Ti5SnN6 (C2/m)

The starting structure is that of TiN (Fm-3m), with 1/6 of the Ti replaced by Sn in one ordered arrangement.

Method
We optimised the atoms and lattice with plane-wave PBE, keeping the symmetry. For comparison we relaxed it with the machine-learned potential PET-MAD-S 1.6.

Computing times, on virtual CPUs of a shared Intel Xeon (Granite Rapids) server
Method | k-points | One run
PBE | 10×6×10 | 2.9 min on 1 CPU
r2SCAN | 10×6×10 | 4.5 min on 1 CPU
PET-MAD-S 1.6 | n/a | under 1 s on 1 CPU
One run is the wall time to compute the 12-atom cell from scratch, at fixed geometry with those k-points, plus any analysis of its bands, orbitals and charges, which differs between methods.

The density of states is a broadened average over interpolated bands, and can be 20% or more from the value at the Fermi level itself.

Properties
Property | Method and value
Formation energy (eV/atom) | PBE gives −1.169, PET-MAD-S 1.6 gives −1.482
Volume per atom (Å³) | PBE gives 10.23, PET-MAD-S 1.6 gives 10.08
Bulk modulus (GPa) | PBE gives 231, PET-MAD-S 1.6 gives 255
Density of states within 0.4 eV of E_F (states/eV per atom) | PBE gives 0.46
Shear modulus (GPa) | PBE gives 149, PET-MAD-S 1.6 gives 165
Highest phonon at Γ (cm⁻¹) | PBE gives 571, PET-MAD-S 1.6 gives 673

It has no band gap in PBE, and the states at the Fermi level are mainly Ti d. The tight-binding model GFN1-xTB disagrees on the volume per atom, giving 8.97 Å³.

Stability
At 0 K, PBE finds no imaginary vibration at the zone centre.

Structure
data_Ti5SnN6
_symmetry_space_group_name_H-M 'C2/m'
_symmetry_Int_Tables_number 12
_cell_length_a 15.861
_cell_length_b 3.05
_cell_length_c 5.396
_cell_angle_alpha 90
_cell_angle_beta 109.84
_cell_angle_gamma 90
loop_
_atom_site_label
_atom_site_fract_x
_atom_site_fract_y
_atom_site_fract_z
N1 0.7483 0 0.2512
N2 0.085 0 0.2591
N3 0.4155 0 0.2532
Ti1 0.8258 0 0.0025
Ti2 0.326 0 0.4838
Ti3 0 0 0.5
Sn1 0 0.5 0